Relaxed structures: Zn4Te3S

One point defect at a time was put into Zn4Te3S: Zn vacancy; Te-on-Zn antisite; S interstitial. The perfect cell has 32 atoms. Its lattice was held, and the atoms relaxed.

A neutral Zn vacancy in Zn4Te3S (P-43m), 32-atom cell, spin-polarized, relaxed in PBEsol (VASP):
{"group": "R3m", "cell": {"a": 16.67, "c": 10.208}, "sites": [["S", "3a", 0, 0, 0.2464], ["S", "9b", 0.0008, 0.5004, 0.2507], ["Te", "9b", 0.0834, 0.1667, 0.915], ["Te", "9b", 0.1511, 0.0756, 0.5822], ["Te", "18c", 0.0022, 0.2509, 0.2511], ["Zn", "9b", 0.0752, 0.1504, 0.1706], ["Zn", "9b", 0.167, 0.334, 0.8175], ["Zn", "9b", 0.18, 0.09, 0.8332], ["Zn", "18c", 0.0092, 0.2497, 0.5092]]}

A neutral Te-on-Zn antisite in Zn4Te3S (P-43m), 32-atom cell, relaxed in PBEsol (VASP):
32
Lattice="-5.8936 -5.8936 -5.8936 -5.8936 5.8936 5.8936 5.8936 5.8936 -5.8936" pbc="T T T"
Te -1.499 1.503 -10.278
Zn -2.865 -2.809 -8.749
Zn -2.871 3.047 -8.734
Te 2.657 3.605 -8.176
S -1.431 4.353 -7.428
Zn -2.797 -0.1 -6.073
Zn -2.735 5.72 -6.061
Zn -0.149 3.014 -5.94
Zn 2.995 5.841 -5.941
Te -4.586 -1.385 -4.607
Te -1.525 1.432 -4.385
Te -4.326 4.408 -4.419
Te 1.442 4.411 -4.42
Te -1.647 7.335 -4.446
Zn -6.046 5.69 -2.979
Zn -0.177 5.841 -2.968
Zn -6.042 -0.052 -2.873
Zn -2.865 3.032 -2.803
Te -10.219 1.469 -1.479
Te -4.451 1.467 -1.477
S -7.341 4.385 -1.492
S -1.447 4.396 -1.503
Te 1.455 7.322 -1.52
Te -4.586 7.174 -1.379
S -1.06 10.667 -1.114
Zn -0.152 2.908 -0.198
Zn -2.797 5.708 -0.094
Zn -6.071 2.92 -0.047
Zn 0.025 8.889 -0.027
Te -4.439 4.368 1.434
Te -1.525 7.396 1.438
Zn -5.869 5.861 3.002

A neutral S interstitial in Zn4Te3S (P-43m), 32-atom cell, relaxed in PBEsol (VASP):
33
Lattice="-5.8936 -5.8936 -5.8936 -5.8936 5.8936 5.8936 5.8936 5.8936 -5.8936" pbc="T T T"
Te -1.451 1.474 -10.285
S -2.409 -1.726 -7.09
Zn -0.077 3.083 -6.101
Zn 3.17 5.74 -5.994
Zn -3.133 0.127 -5.897
Te -1.413 1.471 -4.533
Te -4.209 4.479 -4.54
Te 1.364 4.534 -4.54
Te -4.548 -1.417 -4.384
Te -7.359 1.635 -4.355
Zn -2.795 -2.739 -2.968
Zn 2.627 2.953 -3.001
Zn -5.626 6.023 -3.027
Zn -2.724 3.078 -2.923
Zn -0.158 5.915 -2.928
Zn -8.68 -2.809 -2.821
Zn -6.006 0.018 -2.822
S -6.346 4.169 -1.834
Te -4.164 1.384 -1.56
S -7.324 -1.414 -1.515
Te 1.301 1.384 -1.472
S -1.432 4.492 -1.516
Te -4.238 7.509 -1.489
Te 1.374 7.509 -1.541
Zn -8.643 0.019 -0.21
Zn -0.139 3.078 -0.11
Zn -2.707 5.912 -0.102
Zn -0.068 9.048 -0.061
Zn -5.488 2.953 -0.03
Te -7.291 1.637 1.324
Te -4.228 4.534 1.511
Zn -6.035 5.739 2.966
S -7.326 4.409 4.38
